VMoSn3Te10 (Cm)

This crystal was built from V2Sn3Se10 (C2/m; itself made from SnSe2 by substitution) by replacing Se by Te, then replacing 50% of the V by Mo in an ordered pattern.

Method
Our DFT code relaxed the cell in PBEsol, with our DFT code's soft PAW datasets, plane waves to 420 eV, Gaussian smearing of 0.1 eV. That geometry also served for the hybrid HSE06 (our DFT code). A copy was also relaxed with the machine-learned potential MACE-MPA-0.

Computing times, on virtual CPUs of a shared Intel Xeon server
Method | k-points | One run
PBEsol (our DFT code) | 8×8×2 | 3.2 min on 6 CPUs
MVS (VASP) | 8×8×2 | not given
r2SCAN (VASP) | 8×8×2 | not given
HSE06 (our DFT code) | 8×8×2 | 9.4 min on 16 CPUs
MACE-MPA-0 | n/a | under 1 s on 1 CPU
PBEsol+DMFT (w2dynamics) | 10×10×2 | not given
One run is the wall time to compute the 15-atom cell from scratch, at fixed geometry with those k-points, plus any analysis of its bands, orbitals and charges, which differs between methods. DMFT's k-points and times are for primitive cells, which can have fewer atoms, and one run covers its bands and all the iterations of its loop.

A machine-learned potential finds that this structure, once disturbed, distorts and gains at least 7 meV per atom. HSE06 tends to make a metal's bands too wide and its moments too large, so a GGA is often nearer to measurement. The spins were started parallel, and another order may lie lower.

Properties
Method | Formation energy (eV/atom) | Spin moment per atom (μB) | Volume per atom (Å³) | Bulk modulus (GPa)
PBEsol | −0.135 | 0.06 | 28.21 | n/a
HSE06 | n/a | 0.16 | n/a | n/a
MACE-MPA-0 | −0.175 | n/a | 30.02 | 31

It has no band gap in PBEsol. It has none in HSE06 either. Dynamical mean-field theory (PBEsol+DMFT in w2dynamics; U = 3.2 eV and J = 0.53 eV on Mo d; U = 4.9 eV and J = 0.64 eV on V d; a static U of 2 eV on Te p) describes the paramagnet at 600 K. Such results depend on U and J, and some true Mott insulators stay metals. The paramagnet is a metal whose quasiparticles are damped, so its mass enhancement is rough. It has a mass enhancement of 1.5 and unscreened d moments of up to 1.2 μB.

Stability
At 0 K, MACE-MPA-0 finds it unstable, with imaginary vibration in a supercell of 30 atoms (down to 102i cm⁻¹).

Structure
The crystal is monoclinic, Cm (No. 8), with a = 14.628 Å, b = 3.760 Å, c = 15.776 Å, β = 102.7°. Its sites are Mo 2a (0.8972, 0, 0.1974); V 2a (0.1036, 0, 0.8018); Te 2a (0.5331, 0, 0.1930), 2a (0.2622, 0, 0.2001), 2a (0.1565, 0, 0.9759), 2a (0.8509, 0, 0.0229), 2a (0.7351, 0, 0.7994), 2a (0.4711, 0, 0.8077), 2a (0.3533, 0, 0.5903), 2a (0.0502, 0, 0.6306), 2a (0.9470, 0, 0.3702), 2a (0.6407, 0, 0.4095); Sn 2a (0.2923, 0, 0.3979), 2a (0.5055, 0, 0.9990), 2a (0.7013, 0, 0.6042).